Computed properties of Hf2TiRuN4 (P2/m)

This crystal was derived from Hf2TiNbN4 (P2/m; itself made from TiN by substitution) by replacing Nb by Ru.

How was it computed?
The DFT code relaxed the cell in r2SCAN, with the DFT code's soft PAW datasets, plane waves to 500 eV, Gaussian smearing of 0.1 eV. A copy was also relaxed with the hybrid HSE06, PBEsol and the machine-learned potential MACE-MPA-0.

Computing times, on virtual CPUs of a shared AMD EPYC server
Method | k-points | One run
r2SCAN | 8×13×8 | 1.9 min on 1 CPU
PBEsol | 8×13×8 | 70 s on 1 CPU
r2SCAN+SOC | 8×13×8 | 2.6 min on 2 CPUs
HSE03 | 7×11×7 | 53 s on 6 CPUs
HSE06 | 7×11×7 | 56 s on 6 CPUs
MACE-MPA-0 | n/a | under 1 s on 1 CPU
One run is the wall time to compute the 8-atom cell from scratch, at fixed geometry with those k-points, plus any analysis of its bands, orbitals and charges, which differs between methods.

HSE06 tends to make a metal's bands too wide and its moments too large, so a GGA is often nearer to measurement. The density of states is a broadened average over interpolated bands, and can be 20% or more from the value at the Fermi level itself.

What does the calculation predict?
Property | r2SCAN | HSE06 | PBEsol | MACE-MPA-0
Formation energy (eV/atom) | −1.294 | −1.214 | −1.256 | −1.216
Volume per atom (Å³) | 10.70 | 10.58 | 10.46 | 10.72
Bulk modulus (GPa) | n/a | n/a | 282 | 193
Density of states at E_F (states/eV per atom) | 0.66 | 0.39 | 0.69 | n/a
Shear modulus (GPa) | n/a | n/a | 120 | 81
Debye temperature from elasticity (K) | n/a | n/a | 500 | 412
Highest phonon at Γ (cm⁻¹) | n/a | n/a | 579 | 422

It has no band gap in r2SCAN, and the states at the Fermi level are mainly Ti d, Ru d and Hf d. It has none in HSE03 or HSE06 either.

What is known of its stability?
At 0 K, PBEsol finds it unstable, with imaginary vibration at the zone centre (down to 56i cm⁻¹).

Where are the atoms?
The crystal is monoclinic (P2/m). Its primitive cell in POSCAR format:
Hf2TiRuN4
1.0
5.4866 0 0.0123
0 3.1983 0
-1.8193 0 4.874
N Ti Ru Hf
4 1 1 2
Direct
0.2443 0 0.7523
0.7557 0 0.2477
0.7543 0.5 0.7503
0.2457 0.5 0.2497
0 0 0
0.5 0.5 0
0.5 0 0.5
0 0.5 0.5